Relaxed structures: Fe3Pt

In Fe3Pt, every Fe atom was replaced by Mn or Ni. Each began in the structure of Fe3Pt, and the atoms and the lattice relaxed within its symmetry.

Ni3Pt (Pm-3m), spin-polarized, relaxed in LAK (VASP) (doubtful):
{"group": "Pm-3m", "cell": {"a": 3.688}, "sites": [["Ni", "3d", 0, 0, 0.5], ["Pt", "1b", 0.5, 0.5, 0.5]]}

Ni3Pt (Pm-3m), spin-polarized, relaxed in PBE (CP2K):
{"group": "Pm-3m", "cell": {"a": 3.668}, "sites": [["Ni", "3d", 0, 0, 0.5], ["Pt", "1b", 0.5, 0.5, 0.5]]}
